Relaxed structures: CdHg6ZnSe8

One point defect at a time was put into CdHg6ZnSe8: Hg-on-Se antisite (next to 3 Hg and 1 Zn); Hg vacancy (site 3 of 3); Se-on-Hg antisite (site 3 of 3). The perfect cell has 32 atoms. Its lattice was held, and the atoms relaxed.

CdHg6ZnSe8 (P-42m), relaxed in r2SCAN:
{"group": "P-42m", "cell": {"a": 6.104, "c": 12.241}, "sites": [["Cd", "1c", 0, 0, 0.5], ["Hg", "1b", 0.5, 0.5, 0.5], ["Hg", "1d", 0.5, 0.5, 0], ["Hg", "4m", 0, 0.5, 0.2437], ["Se", "4n", 0.2353, 0.2353, 0.885], ["Se", "4n", 0.2493, 0.2493, 0.3726], ["Zn", "1a", 0, 0, 0]]}

CdHg6ZnSe8 (P-42m), relaxed in PBEsol:
{"group": "P-42m", "cell": {"a": 6.058, "c": 12.145}, "sites": [["Cd", "1c", 0, 0, 0.5], ["Hg", "1b", 0.5, 0.5, 0.5], ["Hg", "1d", 0.5, 0.5, 0], ["Hg", "4m", 0, 0.5, 0.244], ["Se", "4n", 0.2359, 0.2359, 0.8846], ["Se", "4n", 0.2494, 0.2494, 0.3727], ["Zn", "1a", 0, 0, 0]]}

A neutral Hg-on-Se antisite (next to 3 Hg and 1 Zn) in CdHg6ZnSe8 (P-42m), 32-atom cell, relaxed in r2SCAN:
32
Lattice="6.1039 6.1039 0 -6.1039 6.1039 0 0 -6.1039 12.2408" pbc="T T T"
Hg 2.639 8.244 0.838
Se 1.586 4.628 1.223
Hg -0.399 1.545 1.342
Se -4.516 4.634 1.333
Se -1.299 7.51 1.443
Hg 3.219 6.497 2.816
Hg -3.033 6.25 3.018
Hg -0.083 9.531 3.009
Hg 0.062 3.986 3.107
Se 1.343 1.634 4.371
Se 4.324 4.763 4.484
Se 1.223 7.649 4.512
Se -1.78 4.533 4.72
Cd -0.005 -0.017 5.98
Hg 2.838 2.831 6.133
Cd -0.186 6.125 6.176
Hg -3.309 2.534 6.293
Se 1.656 -1.427 7.554
Se 1.515 4.64 7.613
Se -1.431 1.453 7.717
Se 4.591 1.705 7.72
Hg 0.004 -2.515 9.201
Hg -2.825 -0.206 9.299
Hg 3.16 0.151 9.316
Hg 0.027 3.209 9.252
Se -4.659 1.394 10.479
Se 1.327 1.394 10.796
Se -1.531 4.612 10.891
Se -1.605 -1.738 11.049
Zn 0.355 5.797 11.827
Zn -0.074 -0.156 12.104
Hg -3.131 2.57 12.236

A neutral Hg-on-Se antisite (next to 3 Hg and 1 Zn) in CdHg6ZnSe8 (P-42m), 32-atom cell, relaxed in PBEsol:
32
Lattice="6.0577 6.0577 0 -6.0577 6.0577 0 0 -6.0577 12.1446" pbc="T T T"
Hg -3.027 8.965 0.036
Hg 2.885 8.51 0.551
Hg -0.494 1.393 1.435
Se -4.612 4.587 1.389
Se 1.456 4.625 1.354
Se -1.328 7.497 1.394
Hg 2.945 6.578 2.562
Hg -3.016 6.139 2.848
Hg -0.139 9.278 3.092
Hg 0.229 3.438 3.314
Se 4.303 4.849 4.33
Se 1.548 1.515 4.535
Se 1.36 7.624 4.51
Se -1.677 4.572 4.608
Cd -0.066 -0.018 5.982
Hg 3.062 3.163 6.003
Cd -0.081 6.083 6.097
Hg -3.15 2.884 6.167
Se 1.43 -1.496 7.596
Se -1.51 1.452 7.633
Se 4.511 1.615 7.589
Se 1.468 4.559 7.599
Hg 2.992 0.071 9.089
Hg -0.098 -2.903 9.242
Hg -2.887 -0.191 9.194
Hg 0.022 3.002 9.181
Se -4.545 1.43 10.563
Se 1.341 1.322 10.736
Se -1.493 4.613 10.679
Se -1.657 -1.713 10.976
Zn 0.338 5.751 11.737
Zn -0.111 -0.162 12.053

A neutral Hg vacancy (site 3 of 3) in CdHg6ZnSe8 (P-42m), 32-atom cell, relaxed in r2SCAN:
{"group": "I-4m2", "cell": {"a": 8.632, "c": 24.482}, "sites": [["Cd", "4e", 0, 0, 0.2533], ["Hg", "2c", 0, 0.5, 0.25], ["Hg", "4f", 0, 0.5, 0.5005], ["Hg", "16j", 0.234, 0.2493, 0.6261], ["Se", "8i", 0, 0.2351, 0.4412], ["Se", "8i", 0, 0.2356, 0.9413], ["Se", "8i", 0, 0.2483, 0.1857], ["Se", "8i", 0, 0.269, 0.6933], ["Zn", "2a", 0, 0, 0], ["Zn", "2b", 0, 0, 0.5]]}

A neutral Hg vacancy (site 3 of 3) in CdHg6ZnSe8 (P-42m), 32-atom cell, relaxed in PBEsol:
{"group": "I-4m2", "cell": {"a": 8.567, "c": 24.289}, "sites": [["Cd", "4e", 0, 0, 0.254], ["Hg", "2c", 0, 0.5, 0.25], ["Hg", "4f", 0, 0.5, 0.0002], ["Hg", "16j", 0.2342, 0.2499, 0.6264], ["Se", "8i", 0, 0.2353, 0.4406], ["Se", "8i", 0, 0.2367, 0.9411], ["Se", "8i", 0, 0.2478, 0.1859], ["Se", "8i", 0, 0.2717, 0.6942], ["Zn", "2a", 0, 0, 0], ["Zn", "2b", 0, 0, 0.5]]}

A neutral Se-on-Hg antisite (site 3 of 3) in CdHg6ZnSe8 (P-42m), 32-atom cell, relaxed in r2SCAN:
32
Lattice="6.1039 6.1039 0 -6.1039 6.1039 0 0 -6.1039 12.2408" pbc="T T T"
Zn -0.013 -0.002 0.028
Zn -0.039 6.122 0.026
Se 1.491 4.602 1.228
Se -4.639 4.618 1.352
Se -1.401 1.404 1.523
Se -1.401 7.503 1.56
Hg 0.092 3.191 2.932
Hg 2.917 6.021 2.912
Hg -3.238 6.136 2.991
Hg -0.031 9.337 3.027
Se -1.481 4.606 4.546
Se 1.458 7.554 4.529
Se 1.451 1.537 4.616
Se 4.535 4.643 4.62
Se -2.516 2.503 5.648
Hg 3.292 2.787 6.05
Cd 0.082 -0.107 6.264
Cd -0.02 6.105 6.282
Se 1.659 -1.686 7.627
Se 1.615 4.494 7.589
Se -1.46 1.498 7.74
Se 4.61 1.501 7.882
Hg -3.339 0.114 9.219
Hg 2.688 0.064 9.216
Hg -0.075 -2.651 9.264
Hg -0.055 3.371 9.276
Se -4.8 1.546 10.845
Se -1.609 -1.3 10.879
Se 1.301 1.562 10.865
Se -1.566 4.782 10.859
Hg -2.874 2.844 12.148
Hg 3.176 2.897 12.23
